Relaxed structures: Ge4SnSiN8

One point defect at a time was put into Ge4SnSiN8: N vacancy (site 2 of 8); Si-on-Ge antisite (site 3 of 4). The perfect cell has 28 atoms. Its lattice was held, and the atoms relaxed.

A neutral N vacancy (site 2 of 8) in Ge4SnSiN8 (P1), 28-atom cell, spin-polarized, relaxed in PBE:
27
Lattice="-0.0115 -4.8393 -4.8578 -6.9497 -0.0019 -0.0146 -0.009 4.9401 -4.9591" pbc="T T T"
N -3.75 0.024 -9.595
Ge -6.947 0.63 -7.987
N -1.576 -0.253 -7.428
N -3.267 2.385 -7.254
N -5.388 0.018 -7.067
Si -5.233 -1.709 -6.675
Si -1.783 3.156 -6.742
Ge -4.274 1.257 -6.126
Ge -1.739 -0.578 -5.583
N -5.281 2.552 -5.32
N -1.819 -2.384 -5.247
N -1.69 2.852 -5.031
N -6.689 -4.622 -4.878
N -5.182 -1.999 -4.934
N -3.246 0.313 -4.857
N -0.238 -0.013 -4.695
Sn -6.954 1.965 -4.356
Sn -3.503 -2.945 -4.284
Ge -2.739 3.684 -3.746
Ge -6.281 -1.206 -3.609
Ge -3.463 0.623 -2.948
N -0.374 -2.488 -2.65
N -3.762 2.52 -2.66
N -6.57 2.163 -2.359
N -1.818 -0.046 -2.18
Ge -0.754 1.195 -1.216
Ge -5.155 -0.598 -0.86

A neutral Si-on-Ge antisite (site 3 of 4) in Ge4SnSiN8 (P1), 28-atom cell, relaxed in PBE:
28
Lattice="-0.0115 -4.8393 -4.8578 -6.9497 -0.0019 -0.0146 -0.009 4.9401 -4.9591" pbc="T T T"
N -3.733 0 -9.574
Ge -6.932 0.678 -7.955
N -1.553 -0.229 -7.416
N -3.223 2.231 -7.195
N -5.335 0.081 -7.012
Si -5.227 -1.697 -6.688
Si -1.796 3.149 -6.742
Si -4.27 1.268 -6.145
Ge -1.762 -0.565 -5.588
N -5.259 2.454 -5.364
N -1.846 -2.376 -5.232
N -5.144 -2.026 -4.974
N -3.298 0.361 -4.962
N -1.64 2.865 -5.027
N -6.702 -4.607 -4.853
N -0.28 -0.029 -4.654
Sn -6.925 1.937 -4.342
Sn -3.503 -2.974 -4.24
Ge -6.215 -1.211 -3.695
Ge -2.69 3.679 -3.735
Ge -3.497 0.64 -3.087
N -3.778 2.5 -2.706
N -0.325 -2.405 -2.642
N -5.047 -0.284 -2.527
N -6.642 2.271 -2.349
N -1.938 -0.037 -2.167
Ge -0.785 1.209 -1.227
Ge -5.174 -0.661 -0.699
